Relaxed structures: Si3Ge2Sn

In Si3Ge2Sn, a fraction x of the Ge atoms was replaced by C. Every composition used one cell of 12 atoms with 4 of these sites, and the atoms and the lattice relaxed.

Si3Ge2Sn (Cm), relaxed in PBEsol:
{"group": "Cm", "cell": {"a": 13.337, "b": 4.008, "c": 5.701, "beta": 115.26}, "sites": [["Ge", "2a", 0.1616, 0.5, 0.6645], ["Ge", "2a", 0.3358, 0.5, 0.616], ["Si", "2a", 0.0045, 0, 0.007], ["Si", "2a", 0.0095, 0.5, 0.2399], ["Si", "2a", 0.1551, 0, 0.8961], ["Sn", "2a", 0.3338, 0, 0.3264]]}

Si3C2Sn (P1), relaxed in PBEsol:
12
Lattice="-3.6041 -1.7121 -4.4883 2.1706 3.4255 -4.5797 2.1701 -3.424 -4.5789" pbc="T T T"
Sn 1.16 0 -10.389
Si -1.207 -1.711 -9.127
C 0.696 -1.712 -9.068
C 1.566 -1.711 -7.805
Si 1.405 0.001 -6.753
Sn -1.01 0 -5.809
Si -3.378 -1.711 -4.547
C -1.475 -1.713 -4.489
Si 1.303 -1.711 -3.523
Si 1.303 1.714 -3.523
C -0.604 -1.712 -3.226
Si -0.765 0.001 -2.174
